Relaxed structures: InB3N4

Biaxial strain was applied to InB3N4 in the (001) plane. Positive strain is tensile. The atoms and the rest of the lattice relaxed, so that the only stress is the imposed one.

InB3N4 (P-43m), -0.75% biaxial strain in the (001) plane, relaxed in PBEsol (Quantum ESPRESSO):
{"group": "P-42m", "cell": {"a": 3.964, "c": 4.019}, "sites": [["B", "1d", 0.5, 0.5, 0], ["B", "2f", 0, 0.5, 0.5], ["In", "1a", 0, 0, 0], ["N", "4n", 0.2836, 0.2836, 0.2842]]}

InB3N4 (P-43m), -0.75% biaxial strain in the (001) plane, relaxed in PBE (VASP):
{"group": "P-42m", "cell": {"a": 3.997, "c": 4.051}, "sites": [["B", "1d", 0.5, 0.5, 0], ["B", "2f", 0, 0.5, 0.5], ["In", "1a", 0, 0, 0], ["N", "4n", 0.2837, 0.2837, 0.2844]]}

InB3N4 (P-43m), -0.75% biaxial strain in the (001) plane, relaxed in r2SCAN (VASP):
{"group": "P-42m", "cell": {"a": 3.982, "c": 4.036}, "sites": [["B", "1d", 0.5, 0.5, 0], ["B", "2f", 0, 0.5, 0.5], ["In", "1a", 0, 0, 0], ["N", "4n", 0.2833, 0.2833, 0.284]]}

InB3N4 (P-43m), +0.75% biaxial strain in the (001) plane, relaxed in PBEsol (Quantum ESPRESSO):
{"group": "P-42m", "cell": {"a": 4.024, "c": 3.97}, "sites": [["B", "1d", 0.5, 0.5, 0], ["B", "2f", 0, 0.5, 0.5], ["In", "1a", 0, 0, 0], ["N", "4n", 0.2837, 0.2837, 0.2831]]}

InB3N4 (P-43m), +0.75% biaxial strain in the (001) plane, relaxed in PBE (VASP):
{"group": "P-42m", "cell": {"a": 4.057, "c": 4.003}, "sites": [["B", "1d", 0.5, 0.5, 0], ["B", "2f", 0, 0.5, 0.5], ["In", "1a", 0, 0, 0], ["N", "4n", 0.2839, 0.2839, 0.2832]]}

InB3N4 (P-43m), +0.75% biaxial strain in the (001) plane, relaxed in r2SCAN (VASP):
{"group": "P-42m", "cell": {"a": 4.042, "c": 3.988}, "sites": [["B", "1d", 0.5, 0.5, 0], ["B", "2f", 0, 0.5, 0.5], ["In", "1a", 0, 0, 0], ["N", "4n", 0.2835, 0.2835, 0.2828]]}

InB3N4 (P-43m), +1.5% biaxial strain in the (001) plane, relaxed in PBEsol (Quantum ESPRESSO):
{"group": "P-42m", "cell": {"a": 4.054, "c": 3.945}, "sites": [["B", "1d", 0.5, 0.5, 0], ["B", "2f", 0, 0.5, 0.5], ["In", "1a", 0, 0, 0], ["N", "4n", 0.2838, 0.2838, 0.2826]]}

InB3N4 (P-43m), +1.5% biaxial strain in the (001) plane, relaxed in PBE (VASP):
{"group": "P-42m", "cell": {"a": 4.088, "c": 3.979}, "sites": [["B", "1d", 0.5, 0.5, 0], ["B", "2f", 0, 0.5, 0.5], ["In", "1a", 0, 0, 0], ["N", "4n", 0.284, 0.284, 0.2827]]}

InB3N4 (P-43m), +1.5% biaxial strain in the (001) plane, relaxed in r2SCAN (VASP):
{"group": "P-42m", "cell": {"a": 4.072, "c": 3.963}, "sites": [["B", "1d", 0.5, 0.5, 0], ["B", "2f", 0, 0.5, 0.5], ["In", "1a", 0, 0, 0], ["N", "4n", 0.2835, 0.2835, 0.2822]]}

InB3N4 (P-43m), +1.5% biaxial strain in the (001) plane, other dimensions held, relaxed in PBEsol (Quantum ESPRESSO):
{"group": "P-42m", "cell": {"a": 4.054, "c": 3.994}, "sites": [["B", "1d", 0.5, 0.5, 0], ["B", "2f", 0, 0.5, 0.5], ["In", "1a", 0, 0, 0], ["N", "4n", 0.2834, 0.2834, 0.2828]]}

InB3N4 (P-43m), +1.5% biaxial strain in the (001) plane, other dimensions held, relaxed in PBE (VASP):
{"group": "P-42m", "cell": {"a": 4.088, "c": 4.027}, "sites": [["B", "1d", 0.5, 0.5, 0], ["B", "2f", 0, 0.5, 0.5], ["In", "1a", 0, 0, 0], ["N", "4n", 0.2836, 0.2836, 0.2828]]}

InB3N4 (P-43m), +1.5% biaxial strain in the (001) plane, other dimensions held, relaxed in r2SCAN (VASP):
{"group": "P-42m", "cell": {"a": 4.072, "c": 4.012}, "sites": [["B", "1d", 0.5, 0.5, 0], ["B", "2f", 0, 0.5, 0.5], ["In", "1a", 0, 0, 0], ["N", "4n", 0.2832, 0.2832, 0.2824]]}
